Relaxed structures: Mn2ZnGa

In Mn2ZnGa, every Zn atom was replaced by Cu or Hg. Each began in the structure of Mn2ZnGa, and the atoms and the lattice relaxed within its symmetry.

Mn2ZnGa (P4/mmm), spin-polarized, relaxed in r2SCAN (GPAW):
{"group": "P4/mmm", "cell": {"a": 3.855, "c": 3.703}, "sites": [["Ga", "1c", 0.5, 0.5, 0], ["Mn", "2e", 0, 0.5, 0.5], ["Zn", "1a", 0, 0, 0]]}

Mn2CuGa (P4/mmm), spin-polarized, relaxed in r2SCAN (GPAW) (doubtful):
{"group": "P4/mmm", "cell": {"a": 3.892, "c": 3.694}, "sites": [["Cu", "1a", 0, 0, 0], ["Ga", "1c", 0.5, 0.5, 0], ["Mn", "2e", 0, 0.5, 0.5]]}

Mn2HgGa (P4/mmm), spin-polarized, relaxed in r2SCAN (GPAW) (doubtful):
{"group": "P4/mmm", "cell": {"a": 4.15, "c": 3.921}, "sites": [["Ga", "1c", 0.5, 0.5, 0], ["Hg", "1a", 0, 0, 0], ["Mn", "2e", 0, 0.5, 0.5]]}

Mn2HgGa (P4/mmm), held on the lattice of Mn2ZnGa, spin-polarized, relaxed in PBEsol (VASP):
{"group": "P4/mmm", "cell": {"a": 3.792, "c": 3.541}, "sites": [["Ga", "1c", 0.5, 0.5, 0], ["Hg", "1a", 0, 0, 0], ["Mn", "2e", 0, 0.5, 0.5]]}

Mn2HgGa (P4/mmm), held on the lattice of Mn2ZnGa, spin-polarized, relaxed in r2SCAN (GPAW):
{"group": "P4/mmm", "cell": {"a": 3.855, "c": 3.703}, "sites": [["Ga", "1c", 0.5, 0.5, 0], ["Hg", "1a", 0, 0, 0], ["Mn", "2e", 0, 0.5, 0.5]]}
